Relaxed structures: TaS2

Biaxial strain was applied to a sheet of TaS2 in its plane. Positive strain is tensile. Only the atoms relaxed in the strained cells.

A sheet of TaS2, +3% biaxial strain in its plane, relaxed in LDA (VASP):
3
Lattice="3.4066 0 0 -1.7033 2.9502 0 0 0 16.0911" pbc="T T F"
S 1.703 0.983 6.56
Ta 0 0 8.045
S 0 1.967 9.53
